Relaxed structures: HfZrS3Te

One point defect at a time was put into a sheet of HfZrS3Te: Te-on-S antisite (site 2 of 3); Zr vacancy; S-on-Te antisite. The perfect cell has 36 atoms. Its lattice was held, and the atoms relaxed.

A sheet of HfZrS3Te, relaxed in r2SCAN:
36
Lattice="-6.4918 11.2255 0 -6.4918 -11.2255 0 0 0 16.3614" pbc="T T F"
S -4.333 -7.484 6.535
S -4.333 -3.742 6.535
S -10.825 0 6.535
S -4.333 0 6.535
S -4.333 3.742 6.535
S -4.333 7.484 6.535
S -7.575 -5.613 6.583
S -7.575 -1.871 6.583
S -1.083 -1.871 6.583
S -7.575 1.871 6.583
S -1.083 1.871 6.583
S -7.575 5.613 6.583
Hf -6.443 -7.484 7.937
Zr -3.276 -5.613 7.908
Hf -6.443 -3.742 7.937
Zr -9.768 -1.871 7.908
Zr -3.276 -1.871 7.908
Hf -12.935 0 7.937
Hf -6.443 0 7.937
Zr -9.768 1.871 7.908
Zr -3.276 1.871 7.908
Hf -6.443 3.742 7.937
Zr -3.276 5.613 7.908
Hf -6.443 7.484 7.937
S -5.433 -9.355 9.333
S -5.433 -5.613 9.333
S -5.433 -1.871 9.333
S -5.433 1.871 9.333
S -5.433 5.613 9.333
S -5.433 9.355 9.333
Te -8.643 -7.484 9.839
Te -8.643 -3.742 9.839
Te -8.643 0 9.839
Te -2.152 0 9.839
Te -8.643 3.742 9.839
Te -8.643 7.484 9.839

A sheet of HfZrS3Te, relaxed in PBEsol:
36
Lattice="-6.3822 10.9369 0 -6.3822 -10.9369 0 0 0 16.3614" pbc="T T F"
S -4.265 -7.291 6.507
S -4.265 -3.646 6.507
S -10.647 0 6.507
S -4.265 0 6.507
S -4.265 3.646 6.507
S -4.265 7.291 6.507
S -7.454 -5.468 6.562
S -7.454 -1.823 6.562
S -1.072 -1.823 6.562
S -7.454 1.823 6.562
S -1.072 1.823 6.562
S -7.454 5.468 6.562
Hf -6.331 -7.291 7.932
Zr -3.226 -5.468 7.905
Hf -6.331 -3.646 7.932
Zr -9.609 -1.823 7.905
Zr -3.226 -1.823 7.905
Hf -12.713 0 7.932
Hf -6.331 0 7.932
Zr -9.609 1.823 7.905
Zr -3.226 1.823 7.905
Hf -6.331 3.646 7.932
Zr -3.226 5.468 7.905
Hf -6.331 7.291 7.932
S -5.337 -9.114 9.363
S -5.337 -5.468 9.363
S -5.337 -1.823 9.363
S -5.337 1.823 9.363
S -5.337 5.468 9.363
S -5.337 9.114 9.363
Te -8.489 -7.291 9.866
Te -8.489 -3.646 9.866
Te -8.489 0 9.866
Te -2.106 0 9.866
Te -8.489 3.646 9.866
Te -8.489 7.291 9.866

A neutral Te-on-S antisite (site 2 of 3) in a sheet of HfZrS3Te, 36-atom cell, relaxed in r2SCAN:
36
Lattice="-6.4918 11.2255 0 -6.4918 -11.2255 0 0 0 16.3614" pbc="T T F"
S -4.334 -3.751 6.504
S -4.324 0.004 6.502
S -4.324 3.738 6.502
S -4.334 7.492 6.504
S -7.531 -9.355 6.632
S -4.353 -7.515 6.579
S -7.576 -5.6 6.562
S -7.584 -1.862 6.552
S -10.845 0.031 6.579
S -7.568 1.871 6.563
S -7.584 5.604 6.552
S -7.576 9.342 6.562
Hf -6.471 -7.426 7.938
Zr -3.277 -5.603 7.898
Hf -6.441 -3.725 7.909
Zr -9.768 -1.881 7.898
Zr -3.285 -1.869 7.874
Hf -6.442 0 7.906
Zr -9.725 1.871 7.925
Zr -3.285 1.871 7.887
Hf -6.442 3.741 7.906
Zr -3.285 5.611 7.874
Hf -6.441 7.467 7.909
Hf -6.471 11.168 7.938
S -5.429 -5.57 9.325
S -5.431 -1.873 9.304
S -5.432 1.871 9.307
S -5.431 5.615 9.304
S -5.429 9.312 9.325
Te -5.426 -9.355 9.845
Te -8.642 -3.745 9.814
Te -8.593 -0.028 9.83
Te -2.202 -0.02 9.826
Te -8.593 3.77 9.83
Te -2.202 3.762 9.826
Te -8.642 7.487 9.814

A neutral Te-on-S antisite (site 2 of 3) in a sheet of HfZrS3Te, 36-atom cell, relaxed in PBEsol:
36
Lattice="-6.3822 10.9369 0 -6.3822 -10.9369 0 0 0 16.3614" pbc="T T F"
S -4.282 -7.319 6.539
S -7.457 -5.453 6.539
S -4.264 -3.65 6.479
S -7.461 -1.812 6.536
S -1.075 -1.838 6.539
S -10.664 0.028 6.539
S -4.26 0.006 6.484
S -7.445 1.823 6.545
S -4.26 3.64 6.484
S -7.461 5.458 6.536
S -4.264 7.296 6.479
S -7.422 -9.114 6.598
Hf -6.357 -7.237 7.917
Zr -3.225 -5.458 7.896
Hf -6.326 -3.629 7.905
Zr -9.607 -1.833 7.896
Zr -3.232 -1.818 7.878
Hf -6.33 0 7.912
Zr -9.564 1.823 7.909
Zr -3.233 1.823 7.895
Hf -6.33 3.646 7.912
Zr -3.232 5.464 7.878
Hf -6.326 7.275 7.905
Hf -6.357 10.882 7.917
S -5.333 -5.435 9.349
S -5.336 -1.826 9.342
S -5.339 1.823 9.347
S -5.336 5.472 9.342
S -5.333 9.081 9.349
Te -5.332 -9.114 9.85
Te -8.487 -3.65 9.842
Te -8.487 7.296 9.842
Te -8.453 -0.027 9.857
Te -2.144 -0.018 9.855
Te -8.453 3.673 9.857
Te -2.144 3.663 9.855

A neutral Zr vacancy in a sheet of HfZrS3Te, 36-atom cell, relaxed in r2SCAN:
35
Lattice="-6.4918 11.2255 0 -6.4918 -11.2255 0 0 0 16.3614" pbc="T T F"
S -7.323 1.871 6.321
S -4.233 -0.109 6.449
S -4.233 3.851 6.449
S -7.518 -9.355 6.529
S -4.393 -7.4 6.454
S -10.885 -0.084 6.454
S -4.393 -3.788 6.614
S -4.393 7.53 6.614
S -7.601 -1.925 6.66
S -7.601 5.667 6.66
S -7.634 -5.624 6.774
S -1.143 -1.859 6.774
Zr -3.308 1.871 7.626
Hf -6.442 0.103 7.721
Hf -6.442 3.639 7.721
Zr -9.834 -1.655 7.867
Zr -9.834 5.397 7.867
Hf -6.312 -7.592 7.952
Zr -3.397 -2.017 7.951
Hf -12.804 0.109 7.952
Zr -3.397 5.758 7.951
Hf -6.519 -3.789 8.095
Hf -6.519 7.531 8.095
S -5.349 1.871 9.163
S -5.421 -9.355 9.333
S -5.459 -1.786 9.346
S -5.459 5.528 9.346
S -5.402 -5.693 9.405
S -11.894 -1.791 9.405
Te -8.565 0.43 9.765
Te -8.565 3.312 9.765
Te -2.211 -3.758 9.948
Te -8.703 -3.726 9.948
Te -2.128 0.437 9.968
Te -2.128 3.304 9.968

A neutral Zr vacancy in a sheet of HfZrS3Te, 36-atom cell, relaxed in PBEsol:
35
Lattice="-6.3822 10.9369 0 -6.3822 -10.9369 0 0 0 16.3614" pbc="T T F"
S -7.251 1.823 6.381
S -7.428 -9.114 6.539
S -4.297 -7.341 6.543
S -4.167 -0.057 6.46
S -10.679 0.05 6.543
S -4.167 3.703 6.46
S -4.274 -3.666 6.574
S -7.463 -1.851 6.591
S -7.463 5.496 6.591
S -4.274 7.312 6.574
S -7.466 -5.442 6.657
S -1.084 -1.849 6.657
Zr -9.668 -1.653 7.836
Hf -6.328 0.083 7.767
Zr -3.228 1.823 7.776
Hf -6.328 3.563 7.767
Zr -9.668 5.299 7.836
Hf -6.27 -7.346 7.951
Hf -6.342 -3.635 8.018
Zr -3.24 -1.868 7.955
Hf -12.652 0.055 7.951
Zr -3.24 5.514 7.955
Hf -6.342 7.281 8.018
S -5.273 1.823 9.283
S -5.312 -5.499 9.405
S -11.694 -1.793 9.405
S -5.359 -1.738 9.366
S -5.359 5.384 9.366
S -5.544 -9.114 9.482
Te -8.483 0.369 9.773
Te -8.483 3.277 9.773
Te -8.522 -3.576 9.923
Te -2.14 0.088 9.908
Te -2.141 3.558 9.908
Te -8.522 7.221 9.923

A neutral S-on-Te antisite in a sheet of HfZrS3Te, 36-atom cell, relaxed in r2SCAN:
36
Lattice="-6.4918 11.2255 0 -6.4918 -11.2255 0 0 0 16.3614" pbc="T T F"
S -7.56 -1.913 6.541
S -10.858 0 6.509
S -4.344 0 6.544
S -7.56 1.913 6.541
S -7.573 -5.625 6.616
S -10.813 -3.737 6.557
S -4.328 -3.748 6.566
S -1.089 -1.874 6.612
S -1.089 1.874 6.612
S -10.813 3.737 6.557
S -4.328 3.748 6.566
S -7.573 5.625 6.616
Zr -3.279 -5.609 7.941
Zr -3.291 -1.858 7.926
Zr -9.74 -1.837 7.904
Hf -12.927 0 7.946
Hf -6.513 0 7.933
Zr -9.74 1.837 7.904
Zr -3.291 1.858 7.926
Zr -3.279 5.609 7.941
Hf -6.435 -7.49 7.966
Hf -6.453 -3.738 7.955
Hf -6.453 3.738 7.955
Hf -6.435 7.49 7.966
S -11.888 -1.854 9.346
S -5.463 -1.842 9.338
S -8.624 0 9.321
S -5.463 1.842 9.338
S -11.888 1.854 9.346
S -5.433 -5.611 9.359
S -5.433 5.611 9.359
Te -8.642 -7.484 9.864
Te -8.648 -3.687 9.854
Te -2.153 0 9.858
Te -8.648 3.687 9.854
Te -8.642 7.484 9.864

A neutral S-on-Te antisite in a sheet of HfZrS3Te, 36-atom cell, relaxed in PBEsol:
36
Lattice="-6.3822 10.9369 0 -6.3822 -10.9369 0 0 0 16.3614" pbc="T T F"
S -10.634 -3.638 6.533
S -4.263 -3.648 6.53
S -7.444 -1.858 6.53
S -10.668 0 6.497
S -4.283 0 6.52
S -7.444 1.858 6.53
S -10.634 3.638 6.533
S -4.263 3.648 6.53
S -7.45 -5.481 6.586
S -1.074 -1.823 6.586
S -1.074 1.823 6.586
S -7.45 5.481 6.586
Zr -3.226 -5.464 7.926
Hf -6.342 -3.642 7.95
Zr -9.576 -1.789 7.925
Zr -3.238 -1.811 7.915
Hf -12.701 0 7.944
Hf -6.403 0 7.944
Zr -9.576 1.789 7.925
Zr -3.238 1.811 7.915
Hf -6.342 3.642 7.95
Zr -3.226 5.464 7.926
Hf -6.323 -7.297 7.956
Hf -6.323 7.297 7.956
S -5.337 -5.467 9.382
S -11.69 -1.812 9.379
S -5.36 -1.799 9.367
S -8.47 0 9.375
S -11.69 1.812 9.379
S -5.36 1.799 9.367
S -5.337 5.467 9.382
Te -8.491 -7.299 9.879
Te -8.494 -3.617 9.878
Te -2.112 0 9.88
Te -8.494 3.617 9.878
Te -8.491 7.299 9.879
